Relaxed structures: SnGeS3

Sheets with different numbers of (100) layers were taken from layered SnGeS3, stacked as in the bulk. Each sheet stands free in vacuum, and its atoms and in-plane lattice relaxed.

SnGeS3 (P21/c), relaxed in rev-vdW-DF2 (Quantum ESPRESSO):
{"group": "P2_1/c", "cell": {"a": 7.241, "b": 10.105, "c": 6.902, "beta": 105.09}, "sites": [["Ge", "4e", 0.3205, 0.7056, 0.9987], ["S", "4e", 0.0501, 0.6797, 0.4245], ["S", "4e", 0.2248, 0.5001, 0.9084], ["S", "4e", 0.4858, 0.2091, 0.1821], ["Sn", "4e", 0.13, 0.0846, 0.7697]]}

A sheet of SnGeS3 (P21/c), 1 layer, relaxed in rev-vdW-DF2 (Quantum ESPRESSO):
20
Lattice="6.8379 0 0 0 10.2098 0 0 0 20.1892" pbc="T T F"
S 2.329 2.281 6.391
S 5.748 2.823 6.391
Ge 4.095 2.198 7.786
Ge 0.676 2.907 7.786
S 4.413 0.108 8.528
S 0.994 4.997 8.528
Sn 5.173 5.908 9.214
Sn 1.754 9.407 9.214
S 0.71 1.716 9.663
S 4.129 3.389 9.663
S 2.709 6.821 10.526
S 6.128 8.493 10.526
Sn 5.084 0.803 10.975
Sn 1.665 4.302 10.975
S 5.844 5.213 11.661
S 2.425 10.102 11.661
Ge 6.162 7.303 12.403
Ge 2.743 8.012 12.403
S 1.09 7.386 13.798
S 4.509 7.928 13.798

A sheet of SnGeS3 (P21/c), 2 layers, relaxed in rev-vdW-DF2 (Quantum ESPRESSO):
40
Lattice="6.8644 0 0 0 10.1705 0 0 0 27.1734" pbc="T T F"
S 2.361 2.254 6.396
S 5.793 2.831 6.396
Ge 4.143 2.154 7.776
Ge 0.71 2.931 7.776
S 4.482 0.058 8.484
S 1.05 5.027 8.484
Sn 5.252 5.876 9.179
Sn 1.82 9.38 9.179
S 0.735 1.761 9.67
S 4.167 3.324 9.67
S 2.811 6.847 10.463
S 6.243 8.409 10.463
Sn 5.129 0.817 10.951
Sn 1.697 4.269 10.951
S 5.876 5.143 11.639
S 2.444 10.112 11.639
Ge 6.267 7.225 12.335
Ge 2.835 8.031 12.335
S 0.341 2.162 13.459
S 3.773 2.923 13.459
S 1.212 7.248 13.714
S 4.644 8.008 13.714
Ge 2.15 2.14 14.838
Ge 5.582 2.946 14.838
S 2.541 0.058 15.534
S 5.973 5.027 15.534
Sn 3.288 5.902 16.222
Sn 6.72 9.354 16.222
S 5.606 1.762 16.71
S 2.174 3.323 16.71
S 0.818 6.847 17.503
S 4.25 8.409 17.503
Sn 3.165 0.791 17.994
Sn 6.597 4.294 17.994
S 3.935 5.143 18.689
S 0.502 10.112 18.689
Ge 4.274 7.24 19.397
Ge 0.842 8.016 19.397
S 6.056 7.339 20.778
S 2.624 7.917 20.778
